Relaxed structures: HfTiN2

In HfTiN2, every Hf atom was replaced by Sc, Zr or Nb. Each began in the structure of HfTiN2, and the atoms and the lattice relaxed within its symmetry.

ScTiN2 (P4/mmm), relaxed in PBE (Quantum ESPRESSO) (doubtful):
{"group": "P4/mmm", "cell": {"a": 3.096, "c": 13.124}, "sites": [["N", "1b", 0, 0, 0.5], ["N", "1c", 0.5, 0.5, 0], ["N", "2g", 0, 0, 0.1764], ["N", "2h", 0.5, 0.5, 0.3406], ["Sc", "1a", 0, 0, 0], ["Sc", "2h", 0.5, 0.5, 0.1732], ["Ti", "1d", 0.5, 0.5, 0.5], ["Ti", "2g", 0, 0, 0.3403]]}

ZrTiN2 (P4/mmm), relaxed in PBE (Quantum ESPRESSO):
{"group": "P4/mmm", "cell": {"a": 3.154, "c": 13.288}, "sites": [["N", "1b", 0, 0, 0.5], ["N", "1c", 0.5, 0.5, 0], ["N", "2g", 0, 0, 0.177], ["N", "2h", 0.5, 0.5, 0.3435], ["Ti", "1d", 0.5, 0.5, 0.5], ["Ti", "2g", 0, 0, 0.3459], ["Zr", "1a", 0, 0, 0], ["Zr", "2h", 0.5, 0.5, 0.1778]]}

TiNbN2 (P4/mmm), unstable to distortion according to a learned potential, relaxed in PBE (Quantum ESPRESSO):
{"group": "P4/mmm", "cell": {"a": 3.08, "c": 12.966}, "sites": [["N", "1b", 0, 0, 0.5], ["N", "1c", 0.5, 0.5, 0], ["N", "2g", 0, 0, 0.1729], ["N", "2h", 0.5, 0.5, 0.3387], ["Nb", "1a", 0, 0, 0], ["Nb", "2h", 0.5, 0.5, 0.172], ["Ti", "1d", 0.5, 0.5, 0.5], ["Ti", "2g", 0, 0, 0.3397]]}

TiNbN2 (P4/mmm), held on the lattice of HfTiN2, relaxed in PBE (Quantum ESPRESSO):
{"group": "P4/mmm", "cell": {"a": 3.128, "c": 13.226}, "sites": [["N", "1b", 0, 0, 0.5], ["N", "1c", 0.5, 0.5, 0], ["N", "2g", 0, 0, 0.1727], ["N", "2h", 0.5, 0.5, 0.3386], ["Nb", "1a", 0, 0, 0], ["Nb", "2h", 0.5, 0.5, 0.1724], ["Ti", "1d", 0.5, 0.5, 0.5], ["Ti", "2g", 0, 0, 0.3402]]}
